Computed properties of TiMoCu4 (F-43m)

TiMoCu4 was built from TiMoCo4 (F-43m; itself made from NbCo2 by substitution) by replacing Co by Cu.

Structure relaxed by PBEsol in the program VASP. Relaxed separately: the machine-learned potential PET-OMat-S.

Computing times, on virtual CPUs of a shared server
Method | k-points | One run
PBEsol (VASP) | 9×9×9 | 3.9 min on 1 CPU
PET-OMat-S | n/a | under 1 s on 1 CPU
One run is the wall time to compute the 6-atom cell from scratch, at fixed geometry with those k-points, plus any analysis of its bands, orbitals and charges, which differs between methods.

The density of states is a broadened average over interpolated bands, and can be 20% or more from the value at the Fermi level itself. The spins were started parallel, and another order may lie lower.

data_TiMoCu4
_symmetry_space_group_name_H-M 'F-43m'
_symmetry_Int_Tables_number 216
_cell_length_a 6.741
_cell_length_b 6.741
_cell_length_c 6.741
_cell_angle_alpha 90
_cell_angle_beta 90
_cell_angle_gamma 90
loop_
_atom_site_label
_atom_site_fract_x
_atom_site_fract_y
_atom_site_fract_z
Ti1 0.25 0.25 0.25
Cu1 0.1251 0.1251 0.6251
Mo1 0 0 0

Property | PBEsol | PET-OMat-S
Formation energy (eV/atom) | 0.126 | 0.131
Spin moment per atom (μB) | 0.08 | n/a
Volume per atom (Å³) | 12.76 | 13.32
Bulk modulus (GPa) | n/a | 153
Density of states at E_F (states/eV per atom) | 1.27 | n/a

It has no band gap in PBEsol, and the states at the Fermi level are mainly Ti d, Mo d and Cu d.

At 0 K, PET-OMat-S finds no imaginary vibration in a supercell of 48 atoms. In PBEsol it is unstable against its elements.